Relaxed structures: Zn2SiSe4

In Zn2SiSe4, a fraction x of the Si atoms was replaced by Ge. Every composition used one cell of 14 atoms with 2 of these sites, and the atoms and the lattice relaxed.

Zn4SiGeSe8 (I-4), relaxed in PBEsol (GPAW):
{"group": "I-4", "cell": {"a": 8.654, "c": 8.5}, "sites": [["Ge", "2c", 0, 0.5, 0.25], ["Se", "8g", 0.0126, 0.7612, 0.8805], ["Se", "8g", 0.0145, 0.7455, 0.3757], ["Si", "2a", 0, 0, 0], ["Zn", "8g", 0.1592, 0.7501, 0.6281]]}

Zn4SiGeSe8 (I-4), relaxed in r2SCAN (VASP):
{"group": "I-4", "cell": {"a": 8.775, "c": 8.57}, "sites": [["Ge", "2c", 0, 0.5, 0.25], ["Se", "8g", 0.0071, 0.7681, 0.8756], ["Se", "8g", 0.0086, 0.7387, 0.3803], ["Si", "2a", 0, 0, 0], ["Zn", "8g", 0.1591, 0.75, 0.628]]}

Zn2GeSe4 (I-42d), relaxed in PBEsol (GPAW):
{"group": "I-42d", "cell": {"a": 8.655, "c": 8.589}, "sites": [["Ge", "4a", 0, 0, 0], ["Se", "16e", 0.0137, 0.7475, 0.3724], ["Zn", "8d", 0.1537, 0.75, 0.625]]}

Zn2GeSe4 (I-42d), relaxed in r2SCAN (VASP):
{"group": "I-42d", "cell": {"a": 8.772, "c": 8.662}, "sites": [["Ge", "4a", 0, 0, 0], ["Se", "16e", 0.0084, 0.741, 0.3766], ["Zn", "8d", 0.1538, 0.75, 0.625]]}
